Crystal record: PtNiGe (Pmn21)

This crystal was modelled from PdNiGe (Pmn21; itself made from Ni2Si by substitution) by replacing Pd by Pt.

How was it computed?
We optimised the atoms and lattice with plane-wave PBEsol in VASP, keeping the symmetry. For comparison we relaxed it with the machine-learned potential PET-OMat-S.

Computing times, on virtual CPUs of a shared server
Method | k-points | One run
PBEsol (VASP) | 8×6×4 | not given
r2SCAN (GPAW) | 8×6×4 | 9.1 min on 8 CPUs
r2SCAN (VASP) | 8×6×4 | not given
PET-OMat-S | n/a | under 1 s on 1 CPU
One run is the wall time to compute the 12-atom cell from scratch, at fixed geometry with those k-points, plus any analysis of its bands, orbitals and charges, which differs between methods.

The cell's proportions changed by 30% as it relaxed. The density of states is a broadened average over interpolated bands, and can be 20% or more from the value at the Fermi level itself. The properties listed below are for a state with no moment on Ni.

Where are the atoms?
The crystal is orthorhombic (Pmn21). Its primitive cell in extended XYZ format, in Å:
12
Lattice="3.551 0 0 0 6.4668 0 0 0 7.246" pbc="T T T"
Ni 0 1.062 2.356
Ni 1.776 5.405 5.979
Ni 0 0.713 6.759
Ni 1.776 5.754 3.136
Ge 1.776 3.264 2.736
Ge 0 0.072 4.546
Ge 1.776 6.395 0.923
Ge 0 3.203 6.359
Pt 1.776 1.842 4.764
Pt 0 4.624 1.141
Pt 1.776 2.351 0.576
Pt 0 4.115 4.199

What does the calculation predict?
Property | Method and value
Formation energy (eV/atom) | PBEsol gives −0.330, PET-OMat-S gives −0.302
Volume per atom (Å³) | PBEsol gives 13.87, PET-OMat-S gives 14.40
Bulk modulus (GPa) | PET-OMat-S gives 152
Density of states within 0.4 eV of E_F (states/eV per atom) | PBEsol gives 0.26

It has no band gap in PBEsol, and the states at the Fermi level are mainly Ni d and Pt d.

What is known of its stability?
At 0 K, PET-OMat-S finds no imaginary vibration in a supercell of 48 atoms.